EuZrO2Cl2 (P4mm)

EuZrO2Cl2 was derived from EuHfO2Cl2 (P4mm; itself made from DyOCl by substitution) by replacing Hf by Zr.

VASP relaxed the cell in PBEsol, with PBE PAW potentials (O, Cl, Zr_sv, Eu), a 520 eV cutoff, Gaussian smearing of 0.1 eV. That geometry also served for r2SCAN (VASP). A copy was also relaxed with the machine-learned potential MACE-MPA-0.

Computing times, on virtual CPUs of a shared server
Method | k-points | One run
PBEsol (VASP) | 10×10×5 | 3.6 min on 8 CPUs
r2SCAN (VASP) | 10×10×5 | 18 min on 4 CPUs
MACE-MPA-0 | n/a | under 1 s on 1 CPU
One run is the wall time to compute the 6-atom cell from scratch, at fixed geometry with those k-points, plus any analysis of its bands, orbitals and charges, which differs between methods.

A machine-learned potential finds that this structure, once disturbed, distorts and gains at least 104 meV per atom. The density of states is a broadened average over interpolated bands, and can be 20% or more from the value at the Fermi level itself. The orbitals' densities at the program's own Fermi level add up to more than the PBEsol density of states. Two such values in three are over 10% too low, and some by half. PBEsol often misses the gap of magnetic compounds like this one. PBEsol: Without U the 4f levels lie too near the Fermi level. r2SCAN: Without U the 4f levels lie too near the Fermi level. The spins were started parallel, and another order may lie lower.

The crystal is tetragonal (P4mm). Its primitive cell in extended XYZ format, in Å:
6
Lattice="3.7451 0 0 0 3.7451 0 0 0 7.1454" pbc="T T T"
O 0 1.873 0.162
O 1.873 0 0.162
Cl 0 0 4.587
Cl 1.873 1.873 2.567
Eu 1.873 1.873 5.786
Zr 0 0 1.025

Formation energy (eV/atom): PBEsol gives −2.820, MACE-MPA-0 gives −2.787
Spin moment per atom (μB): PBEsol gives 1.14, r2SCAN gives 1.16
Volume per atom (Å³): PBEsol gives 16.70, MACE-MPA-0 gives 18.05
Density of states at E_F (states/eV per atom): PBEsol gives 0.59, r2SCAN gives 0.46

It has no band gap in PBEsol, and the states at the Fermi level are mainly Eu f.

At 0 K, MACE-MPA-0 finds it unstable, with imaginary vibration at the zone centre (down to 91i cm⁻¹).